Relaxed structures: Ba2TiPbO6

Shear strain was applied to Ba2TiPbO6 between [001] and [010]. The strain is the decrease of the right angle between them, in hundredths of a radian. Indices refer to the conventional cell of the ordered crystal (Amm2). Only the atoms relaxed in the strained cells.

Ba2TiPbO6 (Amm2), +2.25% shear strain between [001] and [010], relaxed in PBEsol (VASP):
{"group": "Pm", "cell": {"a": 4.176, "b": 8.143, "c": 4.271, "beta": 90.63}, "sites": [["Ba", "2c", 0.9944, 0.2402, 0.0099], ["O", "1a", 0.0303, 0, 0.4927], ["O", "1a", 0.5048, 0, 0.9619], ["O", "1b", 0.0067, 0.5, 0.4927], ["O", "1b", 0.505, 0.5, 0.9942], ["O", "2c", 0.5235, 0.2323, 0.4743], ["Pb", "1b", 0.5055, 0.5, 0.4967], ["Ti", "1a", 0.4697, 0, 0.5356]]}

Ba2TiPbO6 (Amm2), +4.5% shear strain between [001] and [010], relaxed in PBEsol (VASP):
{"group": "Pm", "cell": {"a": 4.128, "b": 8.143, "c": 4.318, "beta": 90.63}, "sites": [["Ba", "2c", 0.9963, 0.2402, 0.0134], ["O", "1a", 0.0263, 0, 0.4911], ["O", "1a", 0.5039, 0, 0.9587], ["O", "1b", 0.0071, 0.5, 0.4846], ["O", "1b", 0.5045, 0.5, 0.9948], ["O", "2c", 0.522, 0.2324, 0.4742], ["Pb", "1b", 0.5063, 0.5, 0.4992], ["Ti", "1a", 0.473, 0, 0.5385]]}

Ba2TiPbO6 (Amm2), +6.75% shear strain between [001] and [010], relaxed in PBEsol (VASP):
{"group": "Pm", "cell": {"a": 4.081, "b": 8.143, "c": 4.366, "beta": 90.63}, "sites": [["Ba", "2c", 0.998, 0.2396, 0.02], ["O", "1a", 0.0224, 0, 0.49], ["O", "1a", 0.5031, 0, 0.9575], ["O", "1b", 0.0073, 0.5, 0.4581], ["O", "1b", 0.5035, 0.5, 0.9949], ["O", "2c", 0.5206, 0.2324, 0.4766], ["Pb", "1b", 0.5071, 0.5, 0.5055], ["Ti", "1a", 0.4772, 0, 0.543]]}
